Orthorhombic Mg3HfZr2Ni6 from first principles

Mg3HfZr2Ni6 was derived from MgZrNi2 (Fm-3m) by replacing 33.3% of the Zr by Hf in an ordered pattern.

How was it computed?
Structure relaxed by r2SCAN in our DFT code. Relaxed separately: the hybrid HSE06 (our DFT code), PBEsol (our DFT code) and the machine-learned potential PET-OMat-S.

Computing times, on virtual CPUs of a shared AMD EPYC server
Method | k-points | One run
r2SCAN (our DFT code) | 8×8×8 | 2.5 min on 2 CPUs
PBEsol (our DFT code) | 8×8×8 | 1.8 min on 1 CPU
mBEEF (VASP) | 8×8×8 | not given
r2SCAN+rVV10 (our DFT code) | 8×8×8 | 44 s on 2 CPUs
HSE06 (our DFT code) | 8×8×8 | 61 s on 16 CPUs
HISS (our DFT code) | 8×8×8 | 66 s on 16 CPUs
PET-OMat-S | n/a | under 1 s on 1 CPU
One run is the wall time to compute the 12-atom cell from scratch, at fixed geometry with those k-points, plus any analysis of its bands, orbitals and charges, which differs between methods.

The properties listed below are for a state with no moment on Ni. HSE06 tends to make a metal's bands too wide and its moments too large, so a GGA is often nearer to measurement. The density of states is a broadened average over interpolated bands, and can be 20% or more from the value at the Fermi level itself.

Where are the atoms?
The crystal is orthorhombic (Immm). Its primitive cell in extended XYZ format, in Å:
12
Lattice="3.0996 2.1918 2.1918 0 4.3723 -4.3723 -3.0995 2.1973 6.5696" pbc="T T T"
Mg 0 0 0
Mg -0.002 4.379 0.007
Mg 0.002 4.382 4.382
Ni 1.55 2.205 -0.014
Ni 1.561 6.551 0.008
Ni -1.561 4.381 2.21
Ni 1.55 4.359 -2.167
Ni 1.561 4.38 2.179
Ni -1.561 2.21 4.381
Hf 0 2.186 -2.186
Zr 0.002 2.19 2.19
Zr -0.002 6.571 2.199

What is known of its stability?
At 0 K, r2SCAN finds no imaginary vibration at the zone centre.

What does the calculation predict?
Property | r2SCAN | HSE06 | PBEsol | PET-OMat-S
Formation energy (eV/atom) | −0.315 | −0.314 | −0.335 | −0.351
Volume per atom (Å³) | 14.85 | 14.88 | 14.63 | 15.08
Bulk modulus (GPa) | n/a | n/a | 134 | 121
Density of states within 0.4 eV of E_F (states/eV per atom) | 0.70 | 0.55 | 0.72 | n/a
Shear modulus (GPa) | n/a | n/a | 57 | 49
Debye temperature from elasticity (K) | n/a | n/a | 377 | 352

It has no band gap in r2SCAN. It has none in HSE06 or HISS either.